Relaxed structures: ZnGePAs

Films of ZnGePAs with (010) faces were cut to different thicknesses. Each has the bulk's composition, and bare surfaces. Indices refer to the conventional cell of the ordered crystal (Cc). On the tetragonal axes of the simpler crystal in which P and As aren't told apart, (010) is of the type {110}. The in-plane lattice was held at the bulk's, and all atoms relaxed.

ZnGePAs (Cc), relaxed in r2SCAN+D3(BJ):
{"group": "Cc", "cell": {"a": 7.822, "b": 7.822, "c": 6.687, "beta": 125.46}, "sites": [["As", "4a", 0.1341, 0.1243, 0.7498], ["Ge", "4a", 0.014, 0.3799, 0.5001], ["P", "4a", 0.1322, 0.3778, 0.2503], ["Zn", "4a", 0.0004, 0.1344, 0.9998]]}

The (010) surface of ZnGePAs (Cc), 3.9 Å film, relaxed in HSE06:
8
Lattice="6.7706 0.0083 0 -2.138 6.3912 0 0 0 15.0324" pbc="T T F"
P 2.054 0.869 6.187
As 4.4 4.054 6.44
Ge 2.387 2.875 7.102
Zn 0.193 0.008 7.311
Zn 3.578 0.013 7.722
Ge 5.772 2.879 7.931
As 1.014 4.05 8.593
P 5.439 0.873 8.846

The (010) surface of ZnGePAs (Cc), 3.9 Å film, relaxed in PBEsol:
8
Lattice="6.7438 -0.0097 0 -2.1466 6.3538 0 0 0 15.0324" pbc="T T F"
P 2.029 0.832 6.201
As 4.382 4.04 6.431
Ge 2.381 2.848 7.114
Zn 0.185 0.009 7.327
Zn 3.557 0.004 7.705
Ge 5.753 2.844 7.919
As 1.01 4.045 8.601
P 5.4 0.827 8.831

The (010) surface of ZnGePAs (Cc), 3.9 Å film, relaxed in r2SCAN:
8
Lattice="6.759 -0.0034 0 -2.1454 6.3706 0 0 0 15.0324" pbc="T T F"
P 2.047 0.847 6.207
As 4.388 4.044 6.446
Ge 2.379 2.863 7.102
Zn 0.191 0.007 7.313
Zn 3.57 0.006 7.719
Ge 5.758 2.861 7.931
As 1.009 4.046 8.587
P 5.426 0.845 8.825

The (010) surface of ZnGePAs (Cc), 3.9 Å film, relaxed in r2SCAN+D3(BJ):
8
Lattice="6.7269 -0.0052 0 -2.1369 6.3358 0 0 0 15.0324" pbc="T T F"
P 2.033 0.839 6.197
As 4.377 4.02 6.43
Ge 2.366 2.853 7.09
Zn 0.183 0.004 7.311
Zn 3.547 0.002 7.721
Ge 5.729 2.85 7.942
As 1.014 4.023 8.603
P 5.397 0.836 8.836

The (010) surface of ZnGePAs (Cc), 7.8 Å film, relaxed in HSE06:
16
Lattice="6.7706 0.0083 0 -2.138 6.3912 0 0 0 18.9491" pbc="T T F"
P 2.223 0.801 6.163
As 4.553 3.852 6.365
Zn -1.924 6.277 6.942
Ge 2.414 2.863 6.954
Zn 3.28 0.147 8.239
P 5.544 0.833 8.543
Ge 5.55 3.184 8.478
As 1.059 4.057 8.526
As 2.128 0.862 10.424
P 4.475 4.028 10.406
Ge 4.481 6.379 10.471
Zn 2.211 3.342 10.711
Zn -0.855 3.081 12.007
Ge 1.345 6.058 11.995
As 5.622 0.656 12.584
P 1.154 3.996 12.786

The (010) surface of ZnGePAs (Cc), 7.8 Å film, relaxed in PBEsol:
16
Lattice="6.7438 -0.0097 0 -2.1466 6.3538 0 0 0 18.9491" pbc="T T F"
P 2.209 0.763 6.194
As 4.535 3.828 6.376
Ge 2.399 2.844 6.979
Zn -1.917 6.225 6.995
Zn 3.256 0.15 8.24
P 5.501 0.794 8.522
Ge 5.515 3.147 8.496
As 1.054 4.052 8.563
As 2.127 0.875 10.387
P 4.428 3.971 10.427
Ge 4.442 6.324 10.454
Zn 2.183 3.327 10.709
Zn -0.844 3.048 11.954
Ge 1.325 6.021 11.97
As 5.608 0.652 12.573
P 1.136 3.94 12.755

The (010) surface of ZnGePAs (Cc), 7.8 Å film, relaxed in r2SCAN:
16
Lattice="6.759 -0.0034 0 -2.1454 6.3706 0 0 0 18.9491" pbc="T T F"
P 2.214 0.775 6.2
As 4.542 3.843 6.372
Ge 2.404 2.856 6.948
Zn -1.93 6.249 6.971
Zn 3.273 0.143 8.253
P 5.525 0.811 8.533
Ge 5.536 3.164 8.483
As 1.059 4.049 8.531
As 2.131 0.864 10.418
P 4.452 3.996 10.417
Ge 4.463 6.349 10.466
Zn 2.2 3.328 10.696
Zn -0.857 3.064 11.979
Ge 1.331 6.041 12.001
As 5.615 0.658 12.578
P 1.142 3.96 12.749

The (010) surface of ZnGePAs (Cc), 7.8 Å film, relaxed in r2SCAN+D3(BJ):
16
Lattice="6.7269 -0.0052 0 -2.1369 6.3358 0 0 0 18.9491" pbc="T T F"
P 2.207 0.766 6.198
As 4.528 3.822 6.367
Ge 2.389 2.847 6.938
Zn -1.924 6.217 6.975
Zn 3.253 0.136 8.256
P 5.496 0.803 8.536
Ge 5.506 3.147 8.484
As 1.055 4.025 8.537
As 2.123 0.857 10.412
P 4.427 3.971 10.413
Ge 4.437 6.315 10.466
Zn 2.184 3.304 10.694
Zn -0.855 3.049 11.974
Ge 1.32 6.015 12.011
As 5.596 0.654 12.582
P 1.139 3.934 12.751

The (010) surface of ZnGePAs (Cc), 11.8 Å film, relaxed in HSE06:
24
Lattice="6.7706 0.0083 0 -2.138 6.3912 0 0 0 22.8658" pbc="T T F"
P 2.254 0.751 6.144
As 4.595 3.832 6.375
Ge 2.456 2.816 6.913
Zn -1.904 6.264 6.941
Zn 3.295 0.118 8.239
P 5.556 0.828 8.54
Ge 5.596 3.176 8.491
As 1.1 4.036 8.455
As 2.15 0.773 10.391
P 4.513 4.016 10.409
Zn 2.268 3.245 10.531
Ge 4.486 6.363 10.453
Zn 5.654 3.249 12.335
Ge 1.101 6.359 12.413
As 5.536 0.777 12.474
P 1.127 4.012 12.457
P 2.171 0.824 14.326
Ge 2.21 3.172 14.375
As 4.486 4.04 14.411
Zn 6.681 0.122 14.627
Zn 1.481 6.268 15.925
Ge -0.929 2.812 15.953
As 1.209 3.828 16.491
P 5.64 0.756 16.722

The (010) surface of ZnGePAs (Cc), 11.8 Å film, relaxed in PBEsol:
24
Lattice="6.7438 -0.0097 0 -2.1466 6.3538 0 0 0 22.8658" pbc="T T F"
P 2.236 0.712 6.188
As 4.578 3.81 6.412
Ge 2.445 2.791 6.963
Zn -1.898 6.216 7.019
Zn 3.274 0.123 8.248
P 5.513 0.793 8.543
Ge 5.569 3.143 8.528
As 1.101 4.033 8.506
As 2.143 0.776 10.369
P 4.469 3.958 10.446
Zn 2.255 3.214 10.538
Ge 4.441 6.307 10.465
Zn 5.627 3.209 12.328
P 1.097 3.963 12.42
Ge 1.069 6.311 12.401
As 5.515 0.771 12.497
P 2.141 0.798 14.323
Ge 2.197 3.148 14.337
As 4.473 4.028 14.36
Zn 6.645 0.118 14.617
Zn 1.474 6.211 15.847
Ge -0.927 2.796 15.903
As 1.206 3.815 16.454
P 5.608 0.708 16.677

The (010) surface of ZnGePAs (Cc), 11.8 Å film, relaxed in r2SCAN:
24
Lattice="6.759 -0.0034 0 -2.1454 6.3706 0 0 0 22.8658" pbc="T T F"
P 2.245 0.728 6.184
As 4.583 3.822 6.396
Ge 2.448 2.806 6.926
Zn -1.908 6.238 6.978
Zn 3.288 0.113 8.256
P 5.536 0.805 8.537
Ge 5.584 3.155 8.508
As 1.102 4.028 8.476
As 2.147 0.777 10.386
P 4.49 3.984 10.429
Zn 2.261 3.23 10.535
Ge 4.463 6.332 10.457
Zn 5.641 3.228 12.331
P 1.111 3.985 12.436
Ge 1.084 6.333 12.409
As 5.527 0.775 12.48
P 2.157 0.807 14.328
Ge 2.205 3.157 14.358
As 4.482 4.026 14.39
Zn 6.667 0.112 14.61
Ge -0.932 2.808 15.94
Zn 1.471 6.236 15.888
As 1.204 3.824 16.47
P 5.624 0.726 16.682

The (010) surface of ZnGePAs (Cc), 11.8 Å film, relaxed in r2SCAN+D3(BJ):
24
Lattice="6.7269 -0.0052 0 -2.1369 6.3358 0 0 0 22.8658" pbc="T T F"
P 2.238 0.718 6.192
As 4.571 3.801 6.4
Ge 2.434 2.796 6.924
Zn -1.902 6.206 6.992
Zn 3.267 0.107 8.271
P 5.506 0.798 8.549
Ge 5.556 3.138 8.517
As 1.1 4.003 8.49
As 2.136 0.774 10.389
P 4.467 3.96 10.433
Zn 2.249 3.211 10.542
Ge 4.438 6.297 10.462
Zn 5.613 3.209 12.324
P 1.104 3.962 12.433
Ge 1.074 6.299 12.404
As 5.499 0.771 12.477
P 2.142 0.8 14.317
Ge 2.192 3.141 14.349
As 4.463 4.001 14.376
Zn 6.63 0.105 14.594
Ge -0.929 2.799 15.942
Zn 1.461 6.203 15.874
As 1.208 3.804 16.465
P 5.601 0.715 16.674

The (010) surface of ZnGePAs (Cc), 15.7 Å film, relaxed in HSE06:
32
Lattice="6.7706 0.0083 0 -2.138 6.3912 0 0 0 26.7826" pbc="T T F"
P 2.277 0.739 6.134
As 4.611 3.814 6.349
Ge 2.472 2.805 6.9
Zn -1.885 6.244 6.91
Zn 3.311 0.108 8.237
As 1.113 4.024 8.445
P 5.577 0.81 8.504
Ge 5.61 3.158 8.467
As 2.17 0.766 10.395
P 4.527 3.997 10.384
Ge 4.509 6.339 10.41
Zn 2.276 3.24 10.527
Zn 5.655 3.231 12.321
As 5.558 0.772 12.411
Ge 1.128 6.361 12.422
P 1.123 4.017 12.452
P 2.192 0.821 14.33
Ge 2.197 3.166 14.361
As 4.489 3.968 14.371
Zn 6.724 0.035 14.462
Zn 3.345 0.044 16.256
P 5.596 0.801 16.398
Ge 5.578 3.144 16.373
As 1.101 3.961 16.388
As 2.182 0.828 18.338
P 4.508 4.005 18.278
Ge 4.541 6.353 18.316
Zn 2.242 3.304 18.545
Zn -0.816 3.048 19.873
Ge 1.403 6.001 19.883
As 5.68 0.618 20.433
P 1.208 3.935 20.648

The (010) surface of ZnGePAs (Cc), 15.7 Å film, relaxed in PBEsol:
32
Lattice="6.7438 -0.0097 0 -2.1466 6.3538 0 0 0 26.7826" pbc="T T F"
P 2.262 0.701 6.199
As 4.594 3.79 6.4
Ge 2.461 2.782 6.969
Zn -1.877 6.194 7.002
Zn 3.291 0.113 8.267
P 5.535 0.774 8.522
Ge 5.582 3.124 8.519
As 1.112 4.021 8.517
As 2.166 0.77 10.393
P 4.482 3.939 10.435
Ge 4.466 6.282 10.435
Zn 2.26 3.211 10.558
Zn 5.627 3.196 12.326
As 5.543 0.77 12.443
P 1.093 3.969 12.44
Ge 1.102 6.316 12.428
P 2.166 0.792 14.343
As 4.469 3.947 14.339
Ge 2.175 3.139 14.355
Zn 6.7 0.019 14.457
Zn 3.333 0.034 16.225
P 5.556 0.762 16.347
Ge 5.54 3.105 16.348
As 1.093 3.947 16.389
As 2.186 0.844 18.266
P 4.462 3.951 18.261
Ge 4.509 6.301 18.264
Zn 2.218 3.29 18.515
Zn -0.804 3.017 19.78
Ge 1.388 5.958 19.814
As 5.667 0.613 20.383
P 1.189 3.878 20.584

The (010) surface of ZnGePAs (Cc), 15.7 Å film, relaxed in r2SCAN:
32
Lattice="6.759 -0.0034 0 -2.1454 6.3706 0 0 0 26.7826" pbc="T T F"
P 2.268 0.715 6.185
As 4.599 3.804 6.378
Ge 2.464 2.795 6.923
Zn -1.888 6.217 6.958
Zn 3.305 0.103 8.265
P 5.558 0.787 8.514
Ge 5.598 3.137 8.493
As 1.114 4.015 8.476
As 2.169 0.769 10.401
P 4.505 3.964 10.413
Ge 4.487 6.308 10.425
Zn 2.269 3.225 10.541
Zn 5.64 3.211 12.326
As 5.551 0.771 12.427
P 1.106 3.99 12.442
Ge 1.113 6.336 12.428
P 2.178 0.804 14.341
Ge 2.186 3.15 14.354
As 4.478 3.956 14.355
Zn 6.713 0.026 14.457
Zn 3.342 0.04 16.241
P 5.578 0.779 16.37
Ge 5.56 3.122 16.358
As 1.096 3.955 16.382
As 2.187 0.83 18.306
P 4.485 3.973 18.269
Ge 4.525 6.322 18.29
Zn 2.233 3.288 18.518
Zn -0.816 3.032 19.825
Ge 1.391 5.98 19.86
As 5.672 0.618 20.404
P 1.195 3.9 20.597

The (010) surface of ZnGePAs (Cc), 15.7 Å film, relaxed in r2SCAN+D3(BJ):
32
Lattice="6.7269 -0.0052 0 -2.1369 6.3358 0 0 0 26.7826" pbc="T T F"
P 2.262 0.704 6.204
As 4.587 3.782 6.393
Ge 2.451 2.785 6.931
Zn -1.882 6.184 6.982
Zn 3.284 0.097 8.292
P 5.528 0.779 8.535
Ge 5.57 3.119 8.512
As 1.111 3.991 8.499
As 2.157 0.767 10.414
P 4.482 3.94 10.426
Ge 4.462 6.272 10.44
Zn 2.257 3.207 10.557
Zn 5.612 3.192 12.329
As 5.525 0.766 12.435
P 1.097 3.967 12.445
Ge 1.105 6.302 12.433
P 2.166 0.799 14.337
Ge 2.173 3.134 14.35
As 4.456 3.934 14.347
Zn 6.68 0.024 14.453
Zn 3.325 0.039 16.226
Ge 5.531 3.105 16.343
P 5.55 0.772 16.356
As 1.089 3.934 16.369
P 4.46 3.947 18.248
As 2.18 0.823 18.283
Ge 4.502 6.287 18.271
Zn 2.216 3.265 18.491
Zn -0.814 3.016 19.801
Ge 1.383 5.953 19.852
As 5.656 0.614 20.389
P 1.194 3.872 20.578
